Relaxed structures: Si3H

Biaxial strain was applied to Si3H in the (0001) plane. Positive strain is tensile. The atoms and the rest of the lattice relaxed, so that the only stress is the imposed one.

Si3H (P-3m1), -2% biaxial strain in the (0001) plane, relaxed in rev-vdW-DF2 (VASP):
{"group": "P-3m1", "cell": {"a": 3.776, "c": 11.411}, "sites": [["H", "2d", "1/3", "2/3", 0.0546], ["Si", "2d", "1/3", "2/3", 0.1864], ["Si", "2d", "1/3", "2/3", 0.5362], ["Si", "2d", "1/3", "2/3", 0.7436]]}

Si3H (P-3m1), -1% biaxial strain in the (0001) plane, relaxed in rev-vdW-DF2 (VASP):
{"group": "P-3m1", "cell": {"a": 3.814, "c": 11.333}, "sites": [["H", "2d", "1/3", "2/3", 0.0533], ["Si", "2d", "1/3", "2/3", 0.186], ["Si", "2d", "1/3", "2/3", 0.5359], ["Si", "2d", "1/3", "2/3", 0.745]]}

Si3H (P-3m1), +1% biaxial strain in the (0001) plane, relaxed in rev-vdW-DF2 (VASP):
{"group": "P-3m1", "cell": {"a": 3.891, "c": 11.195}, "sites": [["H", "2d", "1/3", "2/3", 0.051], ["Si", "2d", "1/3", "2/3", 0.1854], ["Si", "2d", "1/3", "2/3", 0.5352], ["Si", "2d", "1/3", "2/3", 0.7476]]}

Si3H (P-3m1), +2% biaxial strain in the (0001) plane, relaxed in rev-vdW-DF2 (VASP):
{"group": "P-3m1", "cell": {"a": 3.93, "c": 11.124}, "sites": [["H", "2d", "1/3", "2/3", 0.0495], ["Si", "2d", "1/3", "2/3", 0.1848], ["Si", "2d", "1/3", "2/3", 0.5349], ["Si", "2d", "1/3", "2/3", 0.749]]}

Si3H (P-3m1), +2% biaxial strain in the (0001) plane, other dimensions held, relaxed in rev-vdW-DF2 (VASP):
{"group": "P-3m1", "cell": {"a": 3.93, "c": 11.262}, "sites": [["H", "2d", "1/3", "2/3", 0.0543], ["Si", "2d", "1/3", "2/3", 0.1881], ["Si", "2d", "1/3", "2/3", 0.5346], ["Si", "2d", "1/3", "2/3", 0.7462]]}
